Relaxed structures: ZrSi

One point defect at a time was put into ZrSi: Si vacancy; H interstitial. The perfect cell has 24 atoms. Its lattice was held, and the atoms relaxed.

A neutral Si vacancy in ZrSi (Cmcm), 24-atom cell, relaxed in PBEsol (GPAW):
{"group": "Imm2", "cell": {"a": 7.488, "b": 11.182, "c": 9.879}, "sites": [["Si", "2a", 0, 0, 0.2985], ["Si", "4c", 0.24, 0.5, 0.9457], ["Si", "4d", 0, 0.1696, 0.7971], ["Si", "4d", 0, 0.3326, 0.296], ["Si", "8e", 0.2491, 0.3341, 0.4542], ["Zr", "2a", 0, 0, 0.0223], ["Zr", "2b", 0, 0.5, 0.5188], ["Zr", "4c", 0.249, 0, 0.73], ["Zr", "4d", 0, 0.1652, 0.5203], ["Zr", "4d", 0, 0.3316, 0.0219], ["Zr", "8e", 0.2484, 0.1658, 0.2313]]}

A neutral H interstitial in ZrSi (Cmcm), 24-atom cell, relaxed in PBEsol (GPAW):
{"group": "Imm2", "cell": {"a": 7.488, "b": 11.182, "c": 9.879}, "sites": [["H", "2b", 0, 0.5, 0.1256], ["Si", "2a", 0, 0, 0.2933], ["Si", "2b", 0, 0.5, 0.7959], ["Si", "4c", 0.2464, 0, 0.4495], ["Si", "4d", 0, 0.1661, 0.7959], ["Si", "4d", 0, 0.33, 0.3004], ["Si", "8e", 0.2488, 0.1672, 0.9545], ["Zr", "2a", 0, 0, 0.0196], ["Zr", "2b", 0, 0.5, 0.5191], ["Zr", "4c", 0.248, 0.5, 0.2298], ["Zr", "4d", 0, 0.1664, 0.5205], ["Zr", "4d", 0, 0.3352, 0.0212], ["Zr", "8e", 0.2495, 0.3328, 0.7299]]}
